Relaxed structures: PtZn3

In PtZn3, every Zn atom was replaced by Ag, Cd or In. Each began in the structure of PtZn3, and the atoms and the lattice relaxed within its symmetry.

PtZn3 (I4/mmm), relaxed in r2SCAN (our DFT code):
{"group": "I4/mmm", "cell": {"a": 3.74, "c": 7.97}, "sites": [["Pt", "2a", 0, 0, 0], ["Zn", "2b", 0, 0, 0.5], ["Zn", "4d", 0, 0.5, 0.25]]}

PtZn3 (I4/mmm), relaxed in PBEsol (our DFT code):
{"group": "I4/mmm", "cell": {"a": 3.724, "c": 7.93}, "sites": [["Pt", "2a", 0, 0, 0], ["Zn", "2b", 0, 0, 0.5], ["Zn", "4d", 0, 0.5, 0.25]]}

PtZn3 (I4/mmm), relaxed in BLYP (VASP):
{"group": "I4/mmm", "cell": {"a": 3.869, "c": 8.286}, "sites": [["Pt", "2a", 0, 0, 0], ["Zn", "2b", 0, 0, 0.5], ["Zn", "4d", 0, 0.5, 0.25]]}

PtZn3 (I4/mmm), relaxed in OFR2 (VASP):
{"group": "I4/mmm", "cell": {"a": 3.726, "c": 7.933}, "sites": [["Pt", "2a", 0, 0, 0], ["Zn", "2b", 0, 0, 0.5], ["Zn", "4d", 0, 0.5, 0.25]]}

PtZn3 (I4/mmm), relaxed in r2SCAN+SOC (our DFT code):
{"group": "I4/mmm", "cell": {"a": 3.74, "c": 7.956}, "sites": [["Pt", "2a", 0, 0, 0], ["Zn", "2b", 0, 0, 0.5], ["Zn", "4d", 0, 0.5, 0.25]]}

PtZn3 (I4/mmm), relaxed in HSE12 (our DFT code):
{"group": "I4/mmm", "cell": {"a": 3.756, "c": 8.061}, "sites": [["Pt", "2a", 0, 0, 0], ["Zn", "2b", 0, 0, 0.5], ["Zn", "4d", 0, 0.5, 0.25]]}

PtZn3 (I4/mmm), relaxed in HSE06 (our DFT code):
{"group": "I4/mmm", "cell": {"a": 3.76, "c": 8.063}, "sites": [["Pt", "2a", 0, 0, 0], ["Zn", "2b", 0, 0, 0.5], ["Zn", "4d", 0, 0.5, 0.25]]}

PtZn3 (I4/mmm), relaxed in vdW-DF-cx (SIESTA):
{"group": "I4/mmm", "cell": {"a": 3.74, "c": 7.941}, "sites": [["Pt", "2a", 0, 0, 0], ["Zn", "2b", 0, 0, 0.5], ["Zn", "4d", 0, 0.5, 0.25]]}

PtAg3 (I4/mmm), relaxed in PBEsol (our DFT code):
{"group": "I4/mmm", "cell": {"a": 4.043, "c": 7.894}, "sites": [["Ag", "2b", 0, 0, 0.5], ["Ag", "4d", 0, 0.5, 0.25], ["Pt", "2a", 0, 0, 0]]}

PtAg3 (I4/mmm), relaxed in BLYP (VASP):
{"group": "I4/mmm", "cell": {"a": 4.229, "c": 8.252}, "sites": [["Ag", "2b", 0, 0, 0.5], ["Ag", "4d", 0, 0.5, 0.25], ["Pt", "2a", 0, 0, 0]]}

PtAg3 (I4/mmm), relaxed in OFR2 (VASP):
{"group": "I4/mmm", "cell": {"a": 4.052, "c": 7.92}, "sites": [["Ag", "2b", 0, 0, 0.5], ["Ag", "4d", 0, 0.5, 0.25], ["Pt", "2a", 0, 0, 0]]}

PtAg3 (I4/mmm), relaxed in r2SCAN+SOC (our DFT code):
{"group": "I4/mmm", "cell": {"a": 4.082, "c": 7.98}, "sites": [["Ag", "2b", 0, 0, 0.5], ["Ag", "4d", 0, 0.5, 0.25], ["Pt", "2a", 0, 0, 0]]}

PtAg3 (I4/mmm), relaxed in HSE06 (our DFT code):
{"group": "I4/mmm", "cell": {"a": 4.113, "c": 7.982}, "sites": [["Ag", "2b", 0, 0, 0.5], ["Ag", "4d", 0, 0.5, 0.25], ["Pt", "2a", 0, 0, 0]]}

PtCd3 (I4/mmm), relaxed in r2SCAN (our DFT code):
{"group": "I4/mmm", "cell": {"a": 4.136, "c": 8.638}, "sites": [["Cd", "2b", 0, 0, 0.5], ["Cd", "4d", 0, 0.5, 0.25], ["Pt", "2a", 0, 0, 0]]}

PtCd3 (I4/mmm), relaxed in PBEsol (our DFT code):
{"group": "I4/mmm", "cell": {"a": 4.099, "c": 8.568}, "sites": [["Cd", "2b", 0, 0, 0.5], ["Cd", "4d", 0, 0.5, 0.25], ["Pt", "2a", 0, 0, 0]]}

PtCd3 (I4/mmm), relaxed in BLYP (VASP):
{"group": "I4/mmm", "cell": {"a": 4.304, "c": 8.948}, "sites": [["Cd", "2b", 0, 0, 0.5], ["Cd", "4d", 0, 0.5, 0.25], ["Pt", "2a", 0, 0, 0]]}

PtCd3 (I4/mmm), relaxed in OFR2 (VASP):
{"group": "I4/mmm", "cell": {"a": 4.114, "c": 8.576}, "sites": [["Cd", "2b", 0, 0, 0.5], ["Cd", "4d", 0, 0.5, 0.25], ["Pt", "2a", 0, 0, 0]]}

PtCd3 (I4/mmm), relaxed in r2SCAN+SOC (our DFT code):
{"group": "I4/mmm", "cell": {"a": 4.132, "c": 8.634}, "sites": [["Cd", "2b", 0, 0, 0.5], ["Cd", "4d", 0, 0.5, 0.25], ["Pt", "2a", 0, 0, 0]]}

PtCd3 (I4/mmm), relaxed in HSE06 (our DFT code):
{"group": "I4/mmm", "cell": {"a": 4.152, "c": 8.648}, "sites": [["Cd", "2b", 0, 0, 0.5], ["Cd", "4d", 0, 0.5, 0.25], ["Pt", "2a", 0, 0, 0]]}

PtIn3 (I4/mmm), unstable to distortion according to a learned potential, relaxed in PBEsol (our DFT code):
{"group": "I4/mmm", "cell": {"a": 4.374, "c": 8.576}, "sites": [["In", "2b", 0, 0, 0.5], ["In", "4d", 0, 0.5, 0.25], ["Pt", "2a", 0, 0, 0]]}

PtIn3 (I4/mmm), unstable to distortion according to a learned potential, relaxed in BLYP (VASP):
{"group": "I4/mmm", "cell": {"a": 4.71, "c": 8.872}, "sites": [["In", "2b", 0, 0, 0.5], ["In", "4d", 0, 0.5, 0.25], ["Pt", "2a", 0, 0, 0]]}

PtIn3 (I4/mmm), unstable to distortion according to a learned potential, relaxed in OFR2 (VASP):
{"group": "I4/mmm", "cell": {"a": 4.366, "c": 8.616}, "sites": [["In", "2b", 0, 0, 0.5], ["In", "4d", 0, 0.5, 0.25], ["Pt", "2a", 0, 0, 0]]}

PtIn3 (I4/mmm), unstable to distortion according to a learned potential, relaxed in r2SCAN+SOC (our DFT code):
{"group": "I4/mmm", "cell": {"a": 4.382, "c": 8.684}, "sites": [["In", "2b", 0, 0, 0.5], ["In", "4d", 0, 0.5, 0.25], ["Pt", "2a", 0, 0, 0]]}

PtIn3 (I4/mmm), unstable to distortion according to a learned potential, relaxed in HSE12 (our DFT code):
{"group": "I4/mmm", "cell": {"a": 4.375, "c": 8.709}, "sites": [["In", "2b", 0, 0, 0.5], ["In", "4d", 0, 0.5, 0.25], ["Pt", "2a", 0, 0, 0]]}

PtIn3 (I4/mmm), unstable to distortion according to a learned potential, relaxed in HSE06 (our DFT code):
{"group": "I4/mmm", "cell": {"a": 4.388, "c": 8.717}, "sites": [["In", "2b", 0, 0, 0.5], ["In", "4d", 0, 0.5, 0.25], ["Pt", "2a", 0, 0, 0]]}

PtIn3 (I4/mmm), unstable to distortion according to a learned potential, relaxed in vdW-DF-cx (SIESTA):
{"group": "I4/mmm", "cell": {"a": 4.43, "c": 8.629}, "sites": [["In", "2b", 0, 0, 0.5], ["In", "4d", 0, 0.5, 0.25], ["Pt", "2a", 0, 0, 0]]}

PtAg3 (I4/mmm), held on the lattice of PtZn3, relaxed in r2SCAN (our DFT code):
{"group": "I4/mmm", "cell": {"a": 3.74, "c": 7.969}, "sites": [["Ag", "2b", 0, 0, 0.5], ["Ag", "4d", 0, 0.5, 0.25], ["Pt", "2a", 0, 0, 0]]}

PtAg3 (I4/mmm), held on the lattice of PtZn3, relaxed in PBEsol (our DFT code):
{"group": "I4/mmm", "cell": {"a": 3.724, "c": 7.93}, "sites": [["Ag", "2b", 0, 0, 0.5], ["Ag", "4d", 0, 0.5, 0.25], ["Pt", "2a", 0, 0, 0]]}

PtAg3 (I4/mmm), held on the lattice of PtZn3, relaxed in BLYP (VASP):
{"group": "I4/mmm", "cell": {"a": 3.869, "c": 8.286}, "sites": [["Ag", "2b", 0, 0, 0.5], ["Ag", "4d", 0, 0.5, 0.25], ["Pt", "2a", 0, 0, 0]]}

PtAg3 (I4/mmm), held on the lattice of PtZn3, relaxed in OFR2 (VASP):
{"group": "I4/mmm", "cell": {"a": 3.726, "c": 7.933}, "sites": [["Ag", "2b", 0, 0, 0.5], ["Ag", "4d", 0, 0.5, 0.25], ["Pt", "2a", 0, 0, 0]]}

PtAg3 (I4/mmm), held on the lattice of PtZn3, relaxed in r2SCAN+SOC (our DFT code):
{"group": "I4/mmm", "cell": {"a": 3.74, "c": 7.956}, "sites": [["Ag", "2b", 0, 0, 0.5], ["Ag", "4d", 0, 0.5, 0.25], ["Pt", "2a", 0, 0, 0]]}

PtAg3 (I4/mmm), held on the lattice of PtZn3, relaxed in HSE06 (our DFT code):
{"group": "I4/mmm", "cell": {"a": 3.76, "c": 8.063}, "sites": [["Ag", "2b", 0, 0, 0.5], ["Ag", "4d", 0, 0.5, 0.25], ["Pt", "2a", 0, 0, 0]]}
